Computed properties of KBaMo6Te6 (P-6)

This crystal was built from BaMo3Te3 (P63/m) by replacing 50% of the Ba by K in an ordered pattern.

r2SCAN: meta-GGA DFT (our DFT code), gave the structure
PBEsol: plane-wave DFT (our DFT code), relaxed for itself
PET-OMat-S: machine-learned potential, relaxed for itself
optB86b-vdW: plane-wave DFT (VASP), at the r2SCAN geometry

Computing times, on virtual CPUs of a shared AMD EPYC server
Method | k-points | One run
r2SCAN (our DFT code) | 4×4×7 | 1.9 min on 1 CPU
PBEsol (our DFT code) | 4×4×7 | 55 s on 1 CPU
optB86b-vdW (VASP) | 4×4×7 | not given
r2SCAN+SOC (our DFT code) | 4×4×7 | 2.8 min on 4 CPUs
r2SCAN-L (VASP) | 4×4×7 | not given
PET-OMat-S | n/a | under 1 s on 1 CPU
One run is the wall time to compute the 14-atom cell from scratch, at fixed geometry with those k-points, plus any analysis of its bands, orbitals and charges, which differs between methods.

The density of states is a broadened average over interpolated bands, and can be 20% or more from the value at the Fermi level itself.

The crystal is hexagonal (P-6). Its primitive cell in POSCAR format:
KBaMo6Te6
1.0
9.7101 0 0
-4.855 8.4092 0
0 0 4.5947
Mo Te K Ba
6 6 1 1
Direct
0.0303 0.169 0.25
0.9691 0.8301 0.75
0.861 0.0309 0.75
0.1387 0.9697 0.25
0.831 0.8613 0.25
0.1699 0.139 0.75
0.3685 0.3028 0.25
0.6338 0.6978 0.75
0.0639 0.3662 0.75
0.9344 0.6315 0.25
0.6972 0.0656 0.25
0.3022 0.9361 0.75
0.3333 0.6667 0.25
0.6667 0.3333 0.75

Property | r2SCAN | PBEsol | PET-OMat-S | optB86b-vdW
Formation energy (eV/atom) | −0.668 | −0.555 | −0.575 | n/a
Volume per atom (Å³) | 26.80 | 25.36 | 27.22 | n/a
Bulk modulus (GPa) | 41 | 44 | 35 | n/a
Density of states within 0.4 eV of E_F (states/eV per atom) | 0.27 | 0.34 | n/a | 0.35
Shear modulus (GPa) | 25 | 27 | 20 | n/a
Debye temperature from elasticity (K) | 213 | 221 | 190 | n/a

It has no band gap in r2SCAN, and the states at the Fermi level are mainly Mo d.

At 0 K, PBEsol finds no imaginary vibration at the zone centre. Its r2SCAN energy of mixing from BaMo3Te3 and KMo3Te3 in the P63/m structure is −6 meV/atom.